Relaxed structures: Ta2GaC

Superlattices of Ta2GaC and Nb2GaC were built with (11-20) interfaces. Each has n planes of Ta and then n of Nb, and n was varied. Indices refer to the conventional cell of the ordered crystal (R3m). Each stands free: its atoms and lattice relaxed, so the two kinds of layer share one in-plane lattice. The two pure crystals are given unstrained, in the same structure.

Ta2GaC (R3m), relaxed in PBEsol (VASP):
{"group": "R3m", "cell": {"a": 3.077, "c": 20.459}, "sites": [["C", "3a", 0, 0, 0.607], ["Ga", "3a", 0, 0, 0.4394], ["Ta", "3a", 0, 0, 0.001], ["Ta", "3a", 0, 0, 0.2129]]}

TaNbGaC (Pm), 1 + 1 superlattice, relaxed in PBEsol (VASP):
{"group": "Pm", "cell": {"a": 5.346, "b": 3.087, "c": 7.042, "beta": 104.66}, "sites": [["C", "1a", 0.6068, 0, 0.8211], ["C", "1b", 0.1072, 0.5, 0.821], ["Ga", "1a", 0.4434, 0, 0.3186], ["Ga", "1b", 0.9357, 0.5, 0.3182], ["Nb", "1a", 0.0019, 0, 0.0039], ["Nb", "1a", 0.2118, 0, 0.6378], ["Ta", "1b", 0.4995, 0.5, 0.9999], ["Ta", "1b", 0.7145, 0.5, 0.6419]]}

TaNbGaC (Pc), 2 + 2 superlattice, relaxed in PBEsol (VASP):
{"group": "Pc", "cell": {"a": 7.039, "b": 6.175, "c": 5.352, "beta": 104.69}, "sites": [["C", "2a", 0.1789, 0.1238, 0.393], ["C", "2a", 0.1789, 0.3738, 0.893], ["Ga", "2a", 0.6815, 0.3739, 0.0578], ["Ga", "2a", 0.6816, 0.124, 0.5626], ["Nb", "2a", 0.3603, 0.3753, 0.2874], ["Nb", "2a", 0.998, 0.3754, 0.4987], ["Ta", "2a", 0.3593, 0.1253, 0.7857], ["Ta", "2a", 0.999, 0.1254, 0.0008]]}

Nb2GaC (R3m), relaxed in PBEsol (VASP):
{"group": "R3m", "cell": {"a": 3.095, "c": 20.432}, "sites": [["C", "3a", 0, 0, 0.607], ["Ga", "3a", 0, 0, 0.4395], ["Nb", "3a", 0, 0, 0.0004], ["Nb", "3a", 0, 0, 0.2135]]}
